Computed properties of In3GaSeS3 (Pm)

This crystal was derived from In3GaSe4 (Pm; itself made from InSe by substitution) by replacing 75% of the Se by S in an ordered pattern.

How was it computed?
The geometry is from PBE+D3(BJ) (420 eV cutoff) under symmetry constraints. Single-point runs followed with the hybrid HSE06+D3(BJ)-ATM. Values from the machine-learned potential PET-OMat-S+D3(BJ) follow a separate relaxation.

Computing times, on virtual CPUs of a shared Intel Xeon (Granite Rapids) server
Method | k-points | One run
PBE+D3(BJ) | 4×7×3 | 81 s on 1 CPU
HSE06+D3(BJ)-ATM | 2×4×2 | 2.9 min on 2 CPUs
PET-OMat-S+D3(BJ) | n/a | under 1 s on 1 CPU
One run is the wall time to compute the 8-atom cell from scratch, at fixed geometry with those k-points, plus any analysis of its bands, orbitals and charges, which differs between methods.

The formation energy's elemental references include the S8 molecule.

Where are the atoms?
The crystal is monoclinic (Pm). Its primitive cell in extended XYZ format, in Å:
8
Lattice="6.672 0 -0.0034 0 3.8361 0 -2.228 0 8.0584" pbc="T T T"
Ga 3.323 1.918 2.762
S 2.171 0 6.919
S 4.361 0 3.742
S -1.069 1.918 6.801
Se 1.211 1.918 4.031
In 0.011 0 2.68
In 4.456 0 7.96
In 3.311 1.918 0.114

What does the calculation predict?
Property | Method and value
Band gap (eV) | PBE+D3(BJ) gives 0.69, HSE06+D3(BJ)-ATM gives 1.50
Formation energy (eV/atom) | PBE+D3(BJ) gives −0.581, PET-OMat-S+D3(BJ) gives −0.583
Volume per atom (Å³) | PBE+D3(BJ) gives 25.78, PET-OMat-S+D3(BJ) gives 25.74
Bulk modulus (GPa) | PBE+D3(BJ) gives 29, PET-OMat-S+D3(BJ) gives 30
Harmonic-mean electron mass (m_e) | PBE+D3(BJ) gives 0.141
Harmonic-mean hole mass (m_e) | PBE+D3(BJ) gives 0.24

In PBE+D3(BJ) the gap is direct.

What is known of its stability?
At 0 K, PBE+D3(BJ) finds no imaginary vibration at the zone centre. Its PBE+D3(BJ) energy of mixing from In3GaSe4 and In3GaS4 in the Pm structure is +4 meV/atom.